Relaxed structures: BaZrO3

The amount of Na in BaZrO3 was varied, by putting it in place of one Ba atom in cells of 40 and 20 atoms. In each cell the atoms and the lattice relaxed.

Na substituting for Ba in BaZrO3 (I4/mcm), 12.5% Na, relaxed in PBEsol:
{"group": "I-4m2", "cell": {"a": 8.335, "c": 16.724}, "sites": [["Ba", "2a", 0, 0, 0], ["Ba", "2b", 0, 0, 0.5], ["Ba", "2c", 0, 0.5, 0.25], ["Ba", "4e", 0, 0, 0.2505], ["Ba", "4f", 0, 0.5, 0.0009], ["Na", "2d", 0, 0.5, 0.75], ["O", "8g", 0.2497, 0.2497, 0.5], ["O", "8h", 0.2444, 0.2556, 0.25], ["O", "8i", 0, 0.2246, 0.8762], ["O", "8i", 0, 0.2303, 0.3758], ["O", "8i", 0, 0.2681, 0.6241], ["O", "8i", 0, 0.271, 0.1239], ["Zr", "16j", 0.2481, 0.2515, 0.8742]]}

Na substituting for Ba in BaZrO3 (I4/mcm), 25% Na, relaxed in PBEsol:
{"group": "P-42m", "cell": {"a": 5.891, "c": 8.356}, "sites": [["Ba", "1a", 0, 0, 0], ["Ba", "1b", 0.5, 0.5, 0.5], ["Ba", "1d", 0.5, 0.5, 0], ["Na", "1c", 0, 0, 0.5], ["O", "2e", 0, 0.5, 0], ["O", "2f", 0, 0.5, 0.5], ["O", "4n", 0.2435, 0.2435, 0.755], ["O", "4n", 0.2624, 0.2624, 0.2455], ["Zr", "4m", 0, 0.5, 0.2529]]}
